Magnetic moments of LiAg2CrO3 (P42/mnm)

The starting structure is that of Li3MnO3 (P42/mnm), with Mn replaced by Cr, and the Li on one of its sites replaced by Ag.

VASP relaxed the atoms and the lattice in PBE+U, with PBE PAW potentials (Li_sv, O, Cr_pv, Ag), a 520 eV cutoff, Gaussian smearing of 0.05 eV, U = 3.7 eV on Cr d and 3×3×5 k-points along the computed cell's own vectors. r2SCAN was run once at that geometry, with no U, from the same starting spins. Its potential for Cr has the 3p shell in the core. The spins are collinear and spin–orbit coupling is left out, so no moment has an orbital part. An atom's moment is the part within a sphere round it, so the atoms' moments needn't add up to the cell's. In a test, such moments on V to Ni lay typically 0.2 to 0.4 μB from measured ordered moments. In a test, a search of spin orders like the one below ended with antiparallel spins for three in four known antiferromagnets, and with parallel ones for seven in eight ferromagnets.

Computing times, on virtual CPUs of a shared Intel Xeon server
Method | k-points | Work | Runs | Total CPU time
PBE+U (VASP) | 3×3×5 | 1 cell of 28 atoms, relaxed | 12 | 13 h
r2SCAN (VASP) | 3×3×5 | 1 cell of 28 atoms, fixed geometry | 1 | 94 min
A total includes any relaxation, mostly from another method's geometry, and further runs for band edges, spin states, other properties or references, whose cells and meshes can differ.

A machine-learned potential finds that the relaxed structure, once disturbed, distorts and gains about 9 meV per atom or more. The PBE+U formation energy is against the pure elements, each relaxed by the same method but with no U on Cr. It includes the fitted corrections of Wang et al. (2021) that the Materials Project uses: −0.687 eV for each O and −1.999 eV for each Cr. In a test on known compounds, such values lay typically 0.05 eV per atom from measured enthalpies, and over 0.18 in one case of ten. It doesn't show whether the crystal is stable against other compounds.

Net spin moment of the 28-atom cell: PBE+U gives 0.00 μB, r2SCAN gives 0.01 μB
Formation energy: PBE+U gives −1.148 eV/atom
Volume: PBE+U gives 13.84 Å³ per atom

In PBE+U the state given has antiparallel spins that cancel, and a gap at the computed k-points. Its spins started with sizes of 4 μB on Cr. The crystal was first relaxed from a start with parallel spins, and two other patterns of signs were then tried at that geometry. The lower lay 46 meV per atom of Cr below the first state, so it was relaxed in its turn and is the one given. The first had parallel spins, with a net moment of 11.96 μB for this cell. An order that wasn't tried may lie lower. The relaxation kept the symmetry of the atoms and their starting spins. Any distortions of under 0.02 Å were then averaged out.

The crystal is tetragonal (P42/mnm). Its 28-atom cell in fractional coordinates:
a, b, c = 9.575, 9.575, 4.227 Å; α, β, γ = 90°, 90°, 90°
Li 0.8216 0.8216 0.5
Li 0.3216 0.6784 0
Li 0.6784 0.3216 0
Li 0.1784 0.1784 0.5
O 0.9046 0.9046 0
O 0.4046 0.5954 0.5
O 0.5954 0.4046 0.5
O 0.0954 0.0954 0
O 0.3081 0.8878 0
O 0.6122 0.8081 0.5
O 0.1122 0.6919 0
O 0.8081 0.6122 0.5
O 0.1919 0.3878 0.5
O 0.8878 0.3081 0
O 0.3878 0.1919 0.5
O 0.6919 0.1122 0
Cr 0.3928 0.3928 0.5
Cr 0.8928 0.1072 0
Cr 0.1072 0.8928 0
Cr 0.6072 0.6072 0.5
Ag 0.6016 0.8489 0
Ag 0.3489 0.8984 0.5
Ag 0.8489 0.6016 0
Ag 0.1016 0.6511 0.5
Ag 0.8984 0.3489 0.5
Ag 0.1511 0.3984 0
Ag 0.6511 0.1016 0.5
Ag 0.3984 0.1511 0

Spin moments in μB, in the same order of atoms:
PBE+U: 0.00 0.00 0.00 0.00 0.00 0.00 0.00 0.00 0.04 0.04 0.04 0.04 −0.04 −0.04 −0.04 −0.04 2.92 2.92 −2.92 −2.92 −0.03 −0.03 −0.03 −0.03 0.03 0.03 0.03 0.03
r2SCAN: 0.00 0.00 0.00 0.00 0.00 0.00 −0.01 −0.01 0.04 0.04 0.04 0.04 −0.04 −0.04 −0.04 −0.04 2.85 2.85 −2.84 −2.84 −0.04 −0.02 −0.02 −0.04 0.04 0.02 0.02 0.04